Relaxed structures: VB2

The outermost plane of V on both faces of a (11-20) film of VB2 was replaced by Cr, Mo or Ta. The film has 15 atoms in its cell. They relaxed, at the in-plane lattice that an earlier step gave it.

A (11-20) film of VB2, about 8 Å thick, relaxed in PBE (GPAW):
15
Lattice="3.0291 0 0 0 5.1896 0 0 0 18.9924" pbc="T T F"
B 1.515 0.842 6.474
B 1.515 4.348 6.474
V 0 2.595 6.615
V 0 0 8.016
B 1.515 1.724 7.976
B 1.515 3.466 7.976
B 1.515 0.869 9.496
V 0 2.595 9.496
B 1.515 4.321 9.496
V 0 0 10.976
B 1.515 1.724 11.017
B 1.515 3.466 11.017
V 0 2.595 12.377
B 1.515 0.842 12.519
B 1.515 4.348 12.519

A (11-20) film of VB2, about 8 Å thick, with Cr for the outermost V, spin-polarized, relaxed in PBE (GPAW):
15
Lattice="3.0291 0 0 0 5.1896 0 0 0 19.0367" pbc="T T F"
B 1.515 0.847 6.485
B 1.515 4.343 6.485
Cr 0 2.595 6.688
V 0 0 8.043
B 1.515 1.722 7.992
B 1.515 3.467 7.992
B 1.515 0.869 9.518
V 0 2.595 9.518
B 1.515 4.321 9.518
V 0 0 10.994
B 1.515 1.722 11.044
B 1.515 3.467 11.044
Cr 0 2.595 12.349
B 1.515 0.847 12.552
B 1.515 4.343 12.552

A (11-20) film of VB2, about 8 Å thick, with Mo for the outermost V, relaxed in PBE (GPAW):
15
Lattice="3.0291 0 0 0 5.1896 0 0 0 19.0367" pbc="T T F"
B 1.515 0.838 6.446
B 1.515 4.352 6.446
Mo 0 2.595 6.604
V 0 0 8.033
B 1.515 1.706 8.006
B 1.515 3.484 8.006
B 1.515 0.865 9.518
V 0 2.595 9.518
B 1.515 4.325 9.518
V 0 0 11.004
B 1.515 1.706 11.031
B 1.515 3.484 11.031
Mo 0 2.595 12.433
B 1.515 0.838 12.59
B 1.515 4.352 12.59

A (11-20) film of VB2, about 8 Å thick, with Ta for the outermost V, relaxed in PBE (GPAW):
15
Lattice="3.0291 0 0 0 5.1896 0 0 0 19.0367" pbc="T T F"
B 1.515 0.823 6.482
Ta 0 2.595 6.498
B 1.515 4.367 6.482
V 0 0 8.022
B 1.515 1.714 8.014
B 1.515 3.475 8.014
B 1.515 0.864 9.518
V 0 2.595 9.518
B 1.515 4.325 9.518
V 0 0 11.015
B 1.515 1.714 11.022
B 1.515 3.475 11.022
Ta 0 2.595 12.539
B 1.515 0.823 12.555
B 1.515 4.367 12.555
